Relaxed structures from a DFT study of Y on B's site in BAs (F-43m)

They can include metastable forms and reference structures, such as a clean host or a free molecule. Learned potentials proposed many of the starting structures, and made any amorphous part.

A periodic cell (As27B26Y), relaxed in r2SCAN:
54
Lattice="-7.1767 0 7.1767 0 7.1767 7.1767 -7.1767 7.1767 0" pbc="T T T"
Y -7.208 7.193 0.848
As -3.586 3.591 3.53
As -5.985 5.987 3.557
As -8.366 8.372 3.562
B -2.396 2.402 4.735
B -4.777 4.782 4.733
B -7.174 7.179 4.77
As -6.001 3.593 5.902
As -3.589 6.003 5.904
As -10.761 8.356 5.904
As -8.35 10.767 5.906
As -8.378 5.976 5.95
As -5.972 8.382 5.95
B -4.754 2.43 7
B -2.42 4.756 7
B -7.163 4.788 7.14
B -9.568 7.19 7.141
B -4.781 7.168 7.141
B -7.185 9.571 7.141
As -8.371 3.598 8.322
As -10.756 5.979 8.323
As -5.978 5.983 8.339
As -8.371 8.375 8.339
As -3.592 8.376 8.324
As -10.764 10.768 8.26
As -5.975 10.76 8.322
As -12.627 8.903 8.752
As -8.9 12.625 8.758
B -9.556 4.796 9.54
B -4.785 4.79 9.53
B -7.175 7.179 9.537
B -9.565 9.568 9.528
B -4.793 9.56 9.541
B -7.194 2.461 9.59
B -11.899 7.154 9.585
B -2.453 7.201 9.591
B -7.151 11.897 9.587
As -8.362 5.99 10.74
As -5.986 8.367 10.741
As -10.711 8.364 10.77
As -8.359 10.711 10.771
As -13.166 10.825 10.774
As -10.819 13.17 10.777
B -7.156 4.811 11.95
B -9.549 7.196 11.94
B -7.192 9.55 11.943
B -11.954 9.577 11.936
B -9.571 11.956 11.937
B -4.808 7.16 11.95
As -8.384 8.381 13.108
As -10.763 10.767 13.13
As -13.152 13.159 13.132
B -9.575 9.579 14.299
B -11.949 11.953 14.301

A periodic cell (As27B26Y, charge +2), relaxed in r2SCAN:
54
Lattice="-7.1767 0 7.1767 0 7.1767 7.1767 -7.1767 7.1767 0" pbc="T T T"
Y -7.182 7.187 0.89
As -3.587 3.59 3.508
As -6.011 6.013 3.518
As -8.34 8.345 3.52
B -2.382 2.387 4.683
B -4.792 4.795 4.682
B -7.175 7.179 4.756
As -5.99 3.637 5.898
As -8.368 5.985 5.95
As -3.637 5.996 5.896
As -10.715 8.362 5.896
As -5.983 8.373 5.95
As -8.361 10.722 5.899
B -4.71 2.464 6.953
B -2.467 4.716 6.954
B -7.162 4.802 7.145
B -9.553 7.189 7.145
B -4.797 7.169 7.145
B -7.188 9.557 7.145
As -8.366 3.61 8.319
As -10.746 5.986 8.319
As -3.603 8.371 8.319
As -5.983 10.749 8.318
As -5.986 5.991 8.351
As -8.365 8.367 8.351
As -10.764 10.768 8.45
As -12.64 8.893 8.603
As -8.886 12.641 8.602
B -9.554 4.8 9.537
B -4.796 9.558 9.537
B -7.142 2.476 9.553
B -4.825 4.83 9.598
B -2.466 7.148 9.553
B -11.885 7.208 9.551
B -7.175 7.179 9.554
B -9.525 9.528 9.598
B -7.207 11.883 9.551
As -8.367 5.987 10.744
As -5.982 8.372 10.744
As -10.713 8.366 10.817
As -8.361 10.714 10.819
As -13.167 10.823 10.82
As -10.816 13.169 10.818
B -7.186 4.821 11.966
B -9.54 7.168 11.958
B -4.813 7.189 11.961
B -7.165 9.54 11.963
B -11.954 9.579 11.96
B -9.574 11.956 11.961
As -8.378 8.375 13.132
As -13.153 13.162 13.139
As -10.764 10.767 13.157
B -9.569 9.573 14.311
B -11.957 11.962 14.311

A periodic cell (As27B26Y, charge -2), relaxed in r2SCAN:
54
Lattice="-7.1767 0 7.1767 0 7.1767 7.1767 -7.1767 7.1767 0" pbc="T T T"
Y -6.45 6.461 0.149
B -2.448 0.063 2.44
B -0.062 2.457 2.444
As -3.615 3.615 3.566
As -6.028 6.028 3.553
As -8.417 8.419 3.588
B -4.722 0.098 4.791
B -2.435 2.433 4.819
B -0.099 4.733 4.802
B -9.551 4.791 4.769
B -4.823 4.822 4.758
B -7.211 7.213 4.778
B -4.791 9.555 4.771
As -6.005 3.616 5.963
As -8.388 6.007 5.971
As -3.616 6.002 5.962
As -10.795 8.425 6.01
As -6.007 8.39 5.97
As -8.426 10.795 6.009
B -4.785 2.484 7.206
B -7.198 4.808 7.179
B -2.482 4.782 7.204
B -9.579 7.218 7.183
B -4.806 7.199 7.177
B -7.219 9.579 7.183
As -10.77 6.015 8.323
As -6.016 10.772 8.319
As -8.395 3.594 8.357
As -5.996 5.997 8.371
As -8.379 8.382 8.369
As -3.591 8.397 8.354
As -10.8 10.8 8.375
As -13.124 8.623 8.489
As -8.611 13.12 8.482
B -4.805 9.599 9.549
B -9.595 4.806 9.555
B -4.811 4.812 9.592
B -11.975 7.239 9.578
B -7.187 7.186 9.593
B -9.582 9.583 9.564
B -7.238 11.974 9.576
As -8.39 5.982 10.765
As -10.757 8.364 10.757
As -5.98 8.39 10.761
As -13.229 10.763 10.765
As -8.36 10.757 10.755
As -10.752 13.227 10.755
B -9.569 7.195 11.961
B -7.194 9.567 11.96
As -12.598 12.607 12.539
As -8.265 8.262 13.145
As -10.656 10.661 13.127
B -9.477 9.482 14.325
B -11.808 11.816 14.327

A periodic cell (As27B26Y, charge -1, atomic moments summing to 0.5 μB), relaxed in r2SCAN:
54
Lattice="-7.1767 0 7.1767 0 7.1767 7.1767 -7.1767 7.1767 0" pbc="T T T"
Y -6.474 6.5 0.296
B -2.456 0.061 2.439
B -0.057 2.459 2.438
As -3.61 3.611 3.563
As -6.025 6.026 3.551
As -8.407 8.41 3.576
B -4.818 4.817 4.749
B -4.734 0.088 4.767
B -2.425 2.425 4.799
B -0.084 4.741 4.775
B -9.557 4.796 4.772
B -7.208 7.21 4.772
B -4.796 9.56 4.774
As -6.003 3.617 5.953
As -8.383 6.002 5.966
As -3.617 6.002 5.954
As -10.788 8.423 5.995
As -6.002 8.384 5.966
As -8.421 10.79 5.996
B -4.773 2.49 7.18
B -7.191 4.806 7.173
B -2.491 4.768 7.179
B -9.577 7.211 7.168
B -4.805 7.192 7.174
B -7.211 9.576 7.168
As -8.39 3.593 8.35
As -10.758 6.007 8.329
As -3.591 8.394 8.348
As -6.008 10.761 8.326
As -5.995 5.995 8.369
As -8.381 8.383 8.366
As -10.797 10.794 8.369
As -13.074 8.663 8.502
As -8.663 13.072 8.501
B -4.799 9.591 9.549
B -9.587 4.799 9.553
B -4.811 4.812 9.588
B -11.951 7.241 9.579
B -7.187 7.187 9.58
B -9.582 9.582 9.563
B -7.243 11.955 9.575
As -8.391 5.986 10.758
As -10.746 8.37 10.771
As -5.985 8.392 10.755
As -8.368 10.747 10.768
As -13.223 10.766 10.766
As -10.76 13.222 10.761
B -9.558 7.193 11.97
B -7.193 9.557 11.968
As -12.671 12.679 12.592
As -10.671 10.673 13.126
As -8.258 8.255 13.171
B -9.487 9.49 14.321
B -11.831 11.836 14.314

A periodic cell (As27B26Y, charge +1, atomic moments summing to 0.7 μB), relaxed in r2SCAN:
54
Lattice="-7.1767 0 7.1767 0 7.1767 7.1767 -7.1767 7.1767 0" pbc="T T T"
Y -7.189 7.199 0.867
As -3.586 3.593 3.528
As -5.996 6 3.547
As -8.354 8.362 3.553
B -2.39 2.398 4.721
B -4.784 4.788 4.719
B -7.174 7.179 4.772
As -5.996 3.612 5.908
As -3.609 6 5.907
As -10.741 8.36 5.909
As -8.353 10.749 5.91
As -8.372 5.982 5.958
As -5.976 8.378 5.958
B -4.732 2.448 6.989
B -2.442 4.737 6.989
B -7.162 4.794 7.149
B -9.561 7.191 7.15
B -4.786 7.169 7.15
B -7.186 9.566 7.15
As -8.368 3.602 8.327
As -10.752 5.984 8.329
As -3.595 8.374 8.331
As -5.979 10.757 8.328
As -5.981 5.988 8.351
As -8.367 8.372 8.351
As -10.763 10.769 8.356
As -12.638 8.894 8.685
As -8.886 12.64 8.686
B -9.556 4.797 9.544
B -4.793 9.562 9.546
B -7.17 2.467 9.583
B -4.803 4.81 9.569
B -11.894 7.18 9.578
B -7.175 7.179 9.552
B -2.455 7.177 9.583
B -9.546 9.551 9.568
B -7.176 11.895 9.579
As -8.367 5.988 10.747
As -5.983 8.37 10.748
As -10.712 8.366 10.799
As -8.359 10.715 10.8
As -13.165 10.824 10.802
As -10.815 13.169 10.802
B -7.17 4.817 11.962
B -9.544 7.184 11.954
B -4.808 7.175 11.959
B -7.179 9.546 11.958
B -11.954 9.579 11.955
B -9.572 11.956 11.956
As -8.378 8.377 13.124
As -13.151 13.161 13.137
As -10.763 10.767 13.15
B -9.57 9.574 14.311
B -11.954 11.959 14.312

A periodic cell (As27B26Y), relaxed in r2SCAN:
54
Lattice="-7.1767 0 7.1767 0 7.1767 7.1767 -7.1767 7.1767 0" pbc="T T T"
Y -0.545 0.572 0.593
As -3.551 3.567 3.508
As -5.947 5.962 3.517
As -8.323 8.342 3.547
B -2.359 2.378 4.713
B -4.748 4.765 4.717
B -7.131 7.147 4.734
As -5.95 3.57 5.899
As -8.346 5.966 5.917
As -3.552 5.964 5.899
As -10.731 8.354 5.903
As -5.949 8.361 5.916
As -8.335 10.751 5.904
B -4.695 2.434 7.071
B -2.417 4.707 7.075
B -7.13 4.776 7.102
B -4.755 7.148 7.101
B -9.536 7.169 7.119
B -7.151 9.553 7.117
As -8.325 3.586 8.283
As -10.734 5.962 8.296
As -5.947 5.967 8.307
As -3.563 8.344 8.282
As -8.346 8.363 8.31
As -10.743 10.757 8.277
As -5.946 10.751 8.296
As -12.745 8.595 8.549
As -8.577 12.762 8.544
B -9.534 4.761 9.496
B -4.757 4.78 9.517
B -7.147 7.166 9.502
B -9.54 9.558 9.509
B -4.744 9.551 9.495
B -11.856 7.123 9.573
B -14.266 9.62 9.573
B -7.11 11.871 9.569
B -9.599 14.287 9.575
As -8.339 5.96 10.689
As -10.735 8.339 10.712
As -5.942 8.357 10.689
As -8.321 10.751 10.711
As -13.134 10.819 10.76
As -10.799 13.155 10.766
B -9.583 7.144 11.83
B -7.128 9.6 11.831
B -11.937 9.562 11.907
B -9.543 11.953 11.907
B -7.144 4.828 11.953
B -4.811 7.162 11.957
As -8.528 8.543 12.754
As -10.789 10.807 13.092
As -13.248 13.267 13.199
B -9.588 9.609 14.208
B -11.984 12.002 14.28

A periodic cell (As27B26Y), relaxed in r2SCAN:
54
Lattice="-7.1767 0 7.1767 0 7.1767 7.1767 -7.1767 7.1767 0" pbc="T T T"
Y -0.597 0.292 0.65
B -7.09 4.71 2.401
As -3.56 3.553 3.521
As -5.934 5.972 3.528
As -8.336 8.33 3.563
B -2.375 2.364 4.732
B -4.757 4.75 4.726
B -7.141 7.133 4.748
As -5.955 3.549 5.911
As -8.351 5.944 5.934
As -3.566 5.969 5.894
As -10.745 8.331 5.918
As -5.957 8.348 5.928
As -8.342 10.739 5.912
B -2.422 4.725 7.049
B -4.712 2.406 7.078
B -7.14 4.746 7.115
B -4.769 7.132 7.117
B -9.541 7.15 7.129
B -7.16 9.542 7.13
As -8.333 3.542 8.29
As -10.733 5.942 8.308
As -5.96 5.944 8.319
As -8.35 8.345 8.32
As -3.58 8.329 8.302
As -10.758 10.733 8.275
As -5.954 10.74 8.309
As -12.813 8.523 8.492
As -8.819 12.594 8.781
B -9.535 4.737 9.504
B -7.154 7.146 9.514
B -9.537 9.546 9.515
B -4.761 9.535 9.52
B -11.955 11.925 9.527
B -11.847 7.136 9.573
B -14.283 9.569 9.556
B -9.654 14.307 9.634
As -8.346 5.94 10.698
As -10.722 8.341 10.714
As -5.955 8.334 10.712
As -8.315 10.726 10.739
As -13.15 10.773 10.753
As -10.839 13.125 10.809
B -9.582 7.145 11.837
B -11.939 9.542 11.912
B -7.134 9.568 11.866
B -9.552 11.927 11.935
B -14.326 11.964 11.944
B -12.012 14.312 11.989
As -8.48 8.471 12.829
As -10.782 10.766 13.113
As -13.251 13.202 13.206
B -9.573 9.559 14.234
B -11.974 11.963 14.292

A periodic cell (As27B26Y, charge -1, atomic moments summing to 0.6 μB), relaxed in r2SCAN:
54
Lattice="-7.1767 0 7.1767 0 7.1767 7.1767 -7.1767 7.1767 0" pbc="T T T"
B -0.104 2.395 2.431
B -2.435 4.777 2.353
B -4.713 7.152 2.492
As -3.634 3.572 3.537
As -8.434 8.327 3.529
As -6.033 5.985 3.552
B -2.439 2.354 4.734
B -4.831 4.772 4.743
B -0.073 4.754 4.727
B -7.229 7.168 4.759
B -2.369 7.174 4.815
B -4.812 9.579 4.798
As -6.024 3.567 5.931
As -8.409 5.967 5.947
As -3.63 5.976 5.922
As -10.813 8.331 5.912
As -6.024 8.366 5.948
As -8.428 10.746 5.912
B -4.782 2.377 7.062
B -2.476 4.733 7.07
B -7.208 4.764 7.144
B -9.604 7.174 7.133
B -4.828 7.163 7.138
B -7.232 9.565 7.13
Y -13.791 7.276 7.835
As -8.406 3.567 8.337
As -10.806 5.989 8.327
As -6.02 5.97 8.333
As -8.412 8.37 8.33
As -3.632 8.364 8.325
As -10.77 10.781 8.284
As -6.034 10.773 8.309
As -8.625 13 8.393
As -12.548 9.038 8.981
B -4.827 4.784 9.536
B -2.49 7.139 9.548
B -7.22 7.167 9.53
B -9.576 9.581 9.547
B -4.837 9.566 9.515
B -7.245 11.945 9.535
As -8.42 5.974 10.726
As -6.021 8.365 10.718
As -8.383 10.754 10.745
As -10.823 13.152 10.72
As -10.701 8.375 10.838
As -13.229 10.788 10.779
B -4.812 7.135 11.881
B -7.226 9.556 11.93
B -9.608 11.956 11.925
As -13.161 13.067 12.953
As -10.78 10.758 13.145
As -8.35 8.352 13.159
B -9.594 9.555 14.306
B -12.003 11.957 14.273

A periodic cell (As27B26Y, charge -1, atomic moments summing to 0.6 μB), relaxed in r2SCAN:
54
Lattice="-7.1767 0 7.1767 0 7.1767 7.1767 -7.1767 7.1767 0" pbc="T T T"
B -7.119 4.693 2.499
B -9.612 7.195 2.465
As -3.574 3.575 3.568
As -5.965 5.978 3.568
As -8.332 8.35 3.552
B -9.571 4.748 4.826
B -4.769 4.783 4.772
B -11.954 7.173 4.783
B -7.158 7.162 4.783
B -4.776 9.547 4.772
B -9.531 9.551 4.758
As -5.965 3.574 5.945
As -10.738 8.36 5.937
As -8.344 10.755 5.948
As -8.36 5.965 5.975
As -3.569 5.974 5.952
As -5.968 8.355 5.976
B -4.731 2.411 7.086
B -2.387 4.76 7.085
B -7.16 4.763 7.162
B -9.56 7.164 7.163
B -4.769 7.151 7.167
B -7.173 9.555 7.167
Y -7.499 13.905 7.837
As -8.359 3.563 8.349
As -10.761 5.966 8.35
As -10.788 10.709 8.305
As -5.973 5.958 8.357
As -3.571 8.35 8.357
As -8.366 8.355 8.359
As -12.966 8.54 8.412
As -5.976 10.752 8.361
As -9.039 12.455 9.029
B -9.554 4.768 9.546
B -11.926 7.181 9.563
B -7.167 7.157 9.56
B -9.573 9.523 9.571
B -4.774 9.547 9.561
B -14.315 9.578 9.559
B -11.973 11.928 9.563
As -13.163 10.752 10.748
As -8.366 5.96 10.753
As -10.747 8.331 10.758
As -5.972 8.357 10.756
As -8.352 10.667 10.84
As -10.816 13.145 10.826
B -9.566 7.178 11.941
B -14.319 11.927 11.927
B -7.158 9.522 11.987
As -13.103 13.108 13.05
As -8.378 8.354 13.105
As -10.765 10.733 13.167
B -9.559 9.547 14.319
B -11.951 11.94 14.315

A periodic cell (As27B26Y, charge +2), relaxed in HSE06:
54
Lattice="-7.1767 0 7.1767 0 7.1767 7.1767 -7.1767 7.1767 0" pbc="T T T"
Y -7.178 7.185 0.911
As -3.587 3.591 3.51
As -6.013 6.015 3.522
As -8.338 8.343 3.523
B -2.381 2.388 4.685
B -4.793 4.794 4.685
B -7.175 7.179 4.762
As -5.994 3.639 5.897
As -8.369 5.984 5.948
As -3.64 5.999 5.894
As -10.711 8.359 5.894
As -5.981 8.374 5.948
As -8.357 10.72 5.898
B -4.706 2.467 6.951
B -2.469 4.714 6.952
B -7.165 4.801 7.147
B -9.554 7.187 7.147
B -4.797 7.171 7.147
B -7.186 9.557 7.147
As -8.367 3.606 8.317
As -10.749 5.986 8.318
As -5.988 5.993 8.347
As -8.363 8.365 8.347
As -3.602 8.372 8.318
As -5.983 10.752 8.317
As -10.764 10.768 8.462
As -12.633 8.902 8.6
As -8.894 12.633 8.6
B -9.556 4.797 9.536
B -4.794 9.561 9.536
B -7.141 2.474 9.553
B -4.828 4.833 9.6
B -2.463 7.148 9.552
B -11.888 7.21 9.551
B -7.176 7.179 9.556
B -9.523 9.526 9.6
B -7.209 11.885 9.551
As -8.369 5.985 10.739
As -5.981 8.373 10.739
As -10.716 8.365 10.814
As -8.358 10.715 10.816
As -13.169 10.821 10.817
As -10.812 13.17 10.815
B -7.186 4.822 11.965
B -9.54 7.167 11.958
B -4.812 7.191 11.959
B -7.165 9.538 11.963
B -11.953 9.58 11.961
B -9.574 11.955 11.96
As -8.374 8.369 13.131
As -13.155 13.168 13.136
As -10.763 10.768 13.158
B -9.567 9.569 14.309
B -11.96 11.965 14.309

A periodic cell (As27B26Y, charge +1, net moment 1 μB), relaxed in HSE06:
54
Lattice="-7.1767 0 7.1767 0 7.1767 7.1767 -7.1767 7.1767 0" pbc="T T T"
Y -7.184 7.194 0.875
As -3.586 3.591 3.53
As -5.997 6.001 3.552
As -8.352 8.359 3.554
B -2.389 2.397 4.724
B -4.784 4.787 4.723
B -7.174 7.18 4.775
As -5.998 3.613 5.911
As -3.611 6.002 5.909
As -10.739 8.358 5.911
As -8.351 10.747 5.912
As -8.373 5.981 5.955
As -5.975 8.379 5.954
B -4.733 2.446 6.996
B -2.441 4.737 6.995
B -7.166 4.794 7.151
B -9.562 7.187 7.151
B -4.788 7.172 7.151
B -7.183 9.566 7.151
As -8.369 3.601 8.327
As -10.753 5.984 8.329
As -5.982 5.989 8.346
As -8.367 8.371 8.345
As -3.595 8.375 8.328
As -10.764 10.768 8.348
As -5.979 10.758 8.327
As -12.633 8.9 8.698
As -8.892 12.635 8.697
B -9.557 4.796 9.545
B -7.174 7.18 9.549
B -4.791 9.563 9.545
B -7.17 2.468 9.585
B -4.803 4.809 9.564
B -11.894 7.18 9.582
B -2.456 7.178 9.584
B -9.547 9.552 9.563
B -7.177 11.894 9.583
As -8.364 5.988 10.742
As -5.983 8.371 10.742
As -10.711 8.366 10.796
As -8.36 10.714 10.797
As -13.165 10.825 10.8
As -10.816 13.17 10.799
B -7.17 4.816 11.961
B -9.545 7.181 11.952
B -4.807 7.179 11.956
B -7.178 9.546 11.957
B -11.953 9.579 11.954
B -9.572 11.957 11.953
As -8.38 8.377 13.118
As -10.763 10.769 13.149
As -13.15 13.164 13.13
B -9.569 9.575 14.309
B -11.956 11.962 14.31

A periodic cell (As27B26Y), relaxed in HSE06:
54
Lattice="-7.1767 0 7.1767 0 7.1767 7.1767 -7.1767 7.1767 0" pbc="T T T"
Y -0.559 0.582 0.598
As -3.549 3.568 3.509
As -5.946 5.962 3.52
As -8.321 8.34 3.542
B -2.357 2.375 4.713
B -4.748 4.763 4.72
B -7.13 7.149 4.735
As -5.951 3.569 5.903
As -8.345 5.968 5.916
As -3.553 5.965 5.902
As -10.732 8.352 5.901
As -5.948 8.363 5.917
As -8.333 10.749 5.902
B -4.692 2.434 7.074
B -2.416 4.704 7.075
B -7.131 4.777 7.103
B -4.756 7.149 7.103
B -9.537 7.168 7.118
B -7.15 9.553 7.119
As -8.325 3.585 8.28
As -10.733 5.96 8.296
As -5.949 5.969 8.305
As -3.563 8.345 8.281
As -8.345 8.362 8.308
As -10.743 10.759 8.278
As -5.942 10.75 8.295
As -12.743 8.593 8.549
As -8.578 12.754 8.548
B -9.531 4.761 9.498
B -4.762 4.779 9.515
B -7.147 7.166 9.502
B -4.742 9.55 9.497
B -9.541 9.556 9.508
B -11.853 7.124 9.575
B -14.266 9.617 9.569
B -7.109 11.868 9.572
B -9.597 14.287 9.57
As -8.336 5.96 10.69
As -10.733 8.34 10.713
As -5.94 8.355 10.69
As -8.323 10.748 10.71
As -13.136 10.816 10.759
As -10.799 13.154 10.759
B -9.584 7.143 11.83
B -7.127 9.6 11.83
B -11.937 9.563 11.907
B -9.543 11.955 11.906
B -7.139 4.83 11.956
B -4.81 7.158 11.955
As -8.535 8.552 12.745
As -10.79 10.809 13.093
As -13.254 13.278 13.203
B -9.588 9.609 14.21
B -11.988 12.007 14.276

A periodic cell (As27B26Y, charge -2), relaxed in HSE06:
54
Lattice="-7.1767 0 7.1767 0 7.1767 7.1767 -7.1767 7.1767 0" pbc="T T T"
Y -6.445 6.455 0.132
B -2.448 0.067 2.439
B -0.067 2.457 2.441
As -3.615 3.616 3.573
As -6.028 6.028 3.553
As -8.418 8.421 3.593
B -4.716 0.094 4.792
B -2.435 2.434 4.827
B -0.096 4.727 4.802
B -9.55 4.789 4.765
B -4.823 4.823 4.763
B -7.211 7.213 4.777
B -4.79 9.554 4.767
As -6.006 3.615 5.964
As -8.391 6.01 5.967
As -3.615 6.005 5.965
As -10.794 8.423 6.015
As -6.009 8.393 5.967
As -8.423 10.796 6.015
B -4.787 2.483 7.209
B -7.199 4.812 7.177
B -2.481 4.785 7.209
B -9.578 7.216 7.185
B -4.81 7.2 7.177
B -7.218 9.578 7.184
As -10.772 6.009 8.323
As -3.594 8.4 8.35
As -6.011 10.774 8.318
As -8.398 3.598 8.351
As -6.001 6.002 8.375
As -8.382 8.384 8.374
As -10.802 10.801 8.376
As -13.131 8.619 8.489
As -8.606 13.127 8.484
B -9.595 4.806 9.557
B -4.814 4.816 9.596
B -11.98 7.234 9.569
B -7.189 7.188 9.6
B -9.585 9.585 9.566
B -4.804 9.599 9.551
B -7.235 11.978 9.569
As -8.353 10.756 10.749
As -8.391 5.979 10.771
As -10.759 8.356 10.751
As -5.976 8.392 10.767
As -13.232 10.758 10.762
As -10.747 13.23 10.755
B -9.568 7.199 11.963
B -7.198 9.564 11.963
As -12.583 12.592 12.526
As -10.658 10.661 13.125
As -8.263 8.258 13.15
B -9.478 9.482 14.32
B -11.81 11.817 14.324

A periodic cell (As27B26Y, charge -1, net moment 1 μB), relaxed in HSE06:
54
Lattice="-7.1767 0 7.1767 0 7.1767 7.1767 -7.1767 7.1767 0" pbc="T T T"
Y -6.474 6.492 0.296
B -2.457 0.065 2.439
B -0.062 2.462 2.438
As -3.612 3.614 3.565
As -6.025 6.025 3.554
As -8.406 8.41 3.578
B -4.73 0.085 4.764
B -2.425 2.426 4.798
B -0.082 4.739 4.772
B -9.557 4.793 4.77
B -4.819 4.818 4.754
B -7.208 7.21 4.773
B -4.793 9.561 4.771
As -6.005 3.616 5.955
As -8.385 6.002 5.963
As -3.617 6.004 5.955
As -10.785 8.422 5.995
As -6.001 8.387 5.962
As -8.42 10.788 5.996
B -4.77 2.491 7.18
B -7.192 4.809 7.172
B -2.49 4.768 7.18
B -9.576 7.21 7.168
B -4.807 7.194 7.172
B -7.21 9.576 7.168
As -8.392 3.596 8.345
As -10.759 6.006 8.33
As -3.594 8.394 8.344
As -6.006 10.76 8.327
As -5.997 5.998 8.367
As -8.384 8.385 8.368
As -10.798 10.796 8.37
As -13.07 8.673 8.509
As -8.668 13.069 8.508
B -9.586 4.799 9.555
B -4.813 4.815 9.59
B -11.956 7.239 9.576
B -7.187 7.187 9.58
B -9.584 9.584 9.565
B -4.798 9.59 9.551
B -7.24 11.958 9.574
As -8.392 5.987 10.759
As -10.745 8.365 10.768
As -5.986 8.393 10.757
As -8.363 10.746 10.766
As -13.223 10.763 10.763
As -10.756 13.222 10.759
B -9.557 7.196 11.974
B -7.196 9.554 11.973
As -12.66 12.668 12.579
As -10.672 10.674 13.128
As -8.255 8.25 13.178
B -9.487 9.489 14.319
B -11.835 11.839 14.313

A periodic cell (As27B26Y, charge +2), relaxed in DD-RSH-CAM:
54
Lattice="-7.1767 0 7.1767 0 7.1767 7.1767 -7.1767 7.1767 0" pbc="T T T"
Y -7.178 7.185 0.919
As -3.587 3.591 3.51
As -6.014 6.016 3.523
As -8.337 8.343 3.525
B -2.381 2.388 4.685
B -4.794 4.794 4.685
B -7.175 7.179 4.764
As -5.995 3.639 5.897
As -8.37 5.984 5.948
As -3.641 6 5.893
As -10.711 8.358 5.894
As -5.981 8.375 5.948
As -8.356 10.719 5.897
B -4.706 2.467 6.948
B -2.47 4.714 6.949
B -7.165 4.801 7.147
B -9.554 7.187 7.147
B -4.797 7.171 7.147
B -7.186 9.557 7.147
As -8.368 3.605 8.316
As -10.75 5.986 8.318
As -5.988 5.994 8.346
As -8.363 8.365 8.346
As -3.6 8.372 8.318
As -5.983 10.753 8.316
As -10.764 10.768 8.46
As -12.63 8.904 8.604
As -8.897 12.631 8.603
B -9.557 4.797 9.535
B -4.794 9.561 9.535
B -7.144 2.472 9.553
B -4.828 4.833 9.6
B -11.89 7.207 9.551
B -7.176 7.179 9.555
B -2.461 7.15 9.552
B -9.523 9.526 9.599
B -7.206 11.888 9.551
As -8.37 5.984 10.737
As -5.981 8.373 10.737
As -10.716 8.364 10.814
As -8.358 10.715 10.815
As -13.169 10.821 10.817
As -10.812 13.171 10.814
B -7.187 4.823 11.966
B -9.539 7.166 11.958
B -4.813 7.192 11.959
B -7.164 9.536 11.964
B -11.953 9.58 11.96
B -9.574 11.955 11.96
As -8.369 8.364 13.135
As -13.16 13.173 13.139
As -10.763 10.768 13.158
B -9.565 9.568 14.308
B -11.962 11.966 14.308

A periodic cell (As27B26Y, charge +1, net moment 1 μB), relaxed in DD-RSH-CAM:
54
Lattice="-7.1767 0 7.1767 0 7.1767 7.1767 -7.1767 7.1767 0" pbc="T T T"
Y -7.183 7.194 0.891
As -3.586 3.591 3.53
As -5.998 6.001 3.553
As -8.351 8.359 3.555
B -2.389 2.397 4.723
B -4.784 4.787 4.723
B -7.174 7.18 4.777
As -6 3.614 5.91
As -3.612 6.003 5.907
As -10.738 8.357 5.909
As -8.35 10.747 5.91
As -8.374 5.98 5.954
As -5.975 8.38 5.954
B -4.732 2.447 6.991
B -2.442 4.737 6.991
B -7.166 4.794 7.151
B -9.562 7.187 7.151
B -4.787 7.172 7.151
B -7.183 9.566 7.151
As -8.369 3.601 8.326
As -10.754 5.984 8.327
As -5.982 5.989 8.345
As -8.367 8.371 8.345
As -3.594 8.375 8.327
As -5.978 10.759 8.325
As -10.764 10.768 8.351
As -12.627 8.906 8.7
As -8.898 12.629 8.7
B -9.557 4.796 9.544
B -7.174 7.18 9.549
B -4.79 9.564 9.544
B -7.172 2.466 9.585
B -4.803 4.809 9.565
B -11.896 7.178 9.581
B -2.454 7.18 9.584
B -9.546 9.551 9.564
B -7.175 11.896 9.582
As -8.365 5.988 10.741
As -5.983 8.372 10.741
As -10.711 8.366 10.796
As -8.36 10.714 10.796
As -13.166 10.824 10.799
As -10.816 13.17 10.798
B -7.17 4.818 11.962
B -9.543 7.181 11.953
B -4.808 7.179 11.957
B -7.178 9.545 11.957
B -11.953 9.579 11.953
B -9.572 11.957 11.953
As -8.374 8.371 13.123
As -10.763 10.769 13.148
As -13.156 13.171 13.135
B -9.568 9.573 14.308
B -11.957 11.963 14.309

A periodic cell (As27B26Y), relaxed in DD-RSH-CAM:
54
Lattice="-7.1767 0 7.1767 0 7.1767 7.1767 -7.1767 7.1767 0" pbc="T T T"
Y -0.561 0.584 0.604
As -3.549 3.568 3.508
As -5.947 5.962 3.519
As -8.321 8.339 3.543
B -2.358 2.376 4.713
B -4.748 4.763 4.72
B -7.13 7.149 4.736
As -5.952 3.569 5.902
As -8.345 5.967 5.916
As -3.553 5.965 5.901
As -10.731 8.351 5.9
As -5.948 8.363 5.917
As -8.331 10.748 5.9
B -4.693 2.434 7.07
B -2.416 4.705 7.071
B -7.131 4.777 7.103
B -4.755 7.149 7.103
B -9.536 7.168 7.118
B -7.15 9.553 7.119
As -8.325 3.584 8.279
As -10.733 5.959 8.294
As -5.949 5.968 8.305
As -3.562 8.344 8.28
As -8.345 8.362 8.308
As -10.743 10.759 8.276
As -5.941 10.75 8.293
As -12.741 8.597 8.553
As -8.582 12.752 8.552
B -9.531 4.761 9.497
B -4.761 4.778 9.515
B -7.146 7.165 9.502
B -4.742 9.55 9.497
B -9.541 9.556 9.508
B -11.854 7.12 9.575
B -14.269 9.618 9.571
B -7.106 11.868 9.572
B -9.597 14.29 9.572
As -8.335 5.958 10.69
As -10.733 8.339 10.713
As -5.939 8.355 10.689
As -8.323 10.748 10.71
As -13.135 10.816 10.759
As -10.799 13.154 10.759
B -9.583 7.141 11.83
B -7.125 9.6 11.829
B -11.937 9.562 11.907
B -9.543 11.954 11.906
B -7.138 4.831 11.958
B -4.811 7.157 11.957
As -8.535 8.551 12.746
As -10.789 10.808 13.092
As -13.259 13.284 13.208
B -9.587 9.609 14.211
B -11.989 12.008 14.274
